RbCoAsO4 (Pna21)

The starting structure is that of CsCoPO4 (Pna21), with Cs replaced by Rb, and P replaced by As.

Method
VASP relaxed the atoms and the lattice in PBE+U, with PBE PAW potentials (O, Co, As, Rb_sv), a 520 eV cutoff, Gaussian smearing of 0.05 eV, U = 3.32 eV on Co d and 3×3×4 k-points along the computed cell's own vectors. r2SCAN was run once at that geometry, with no U, from the same starting spins. The spins are collinear and spin–orbit coupling is left out, so no moment has an orbital part. An atom's moment is the part within a sphere round it, so the atoms' moments needn't add up to the cell's. In a test, such moments on V to Ni lay typically 0.2 to 0.4 μB from measured ordered moments. In a test, a search of spin orders like the one below ended with antiparallel spins for three in four known antiferromagnets, and with parallel ones for seven in eight ferromagnets.

Computing times, on virtual CPUs of a shared server
Method | k-points | Work | Runs | Total CPU time
PBE+U (VASP) | 3×3×4 | 1 cell of 28 atoms, relaxed | 5 | 4.5 h
r2SCAN (VASP) | 3×3×4 | 1 cell of 28 atoms, fixed geometry | 1 | 73 min
A total includes any relaxation, mostly from another method's geometry, and further runs for band edges, spin states, other properties or references, whose cells and meshes can differ.

The PBE+U formation energy is against the pure elements, each relaxed by the same method but with no U on Co. It includes the fitted corrections of Wang et al. (2021) that the Materials Project uses: −0.687 eV for each O and −1.638 eV for each Co. In a test on known compounds, such values lay typically 0.05 eV per atom from measured enthalpies, and over 0.18 in one case of ten. It doesn't show whether the crystal is stable against other compounds.

Structure
The crystal is orthorhombic, Pna21 (No. 33), with a = 9.037 Å, b = 9.497 Å, c = 5.724 Å. These and the sites are of the conventional cell, and the computed one has 28 atoms.

Element | Site | Position | Spin moment in PBE+U (μB) | Spin moment in r2SCAN (μB)
O | 4a | 0.2362, 0.4411, 0.3083 | 0.05 | 0.06
O | 4a | 0.2889, 0.0494, 0.2611 | 0.05 | 0.06
O | 4a | 0.0178, 0.0632, 0.0557 | 0.04 | 0.05
O | 4a | 0.2483, 0.2317, 0.8623 | 0.04 | 0.06
Co | 4a | 0.1921, 0.9169, 0.4838 | 2.70 | 2.65
As | 4a | 0.2034, 0.0734, 0.9930 | 0.02 | 0.02
Rb | 4a | 0.0011, 0.7208, 0.0028 | 0.00 | 0.00

Results
Net spin moment of the 28-atom cell: PBE+U gives 12.00 μB, r2SCAN gives 12.00 μB
Formation energy: PBE+U gives −1.816 eV/atom
Volume: PBE+U gives 17.55 Å³ per atom

In PBE+U the state given has parallel spins, and a gap at the computed k-points. Its spins started with sizes of 4 μB on Co. The crystal was first relaxed from a start with parallel spins, and two other patterns of signs were then tried at that geometry. The first state is the one given. The nearest other had antiparallel spins that cancel, and lay within 1 meV per atom of Co of it, above or below. So small a difference leaves the true order open. The relaxation kept the symmetry of the atoms and their starting spins. Any distortions of under 0.02 Å were then averaged out.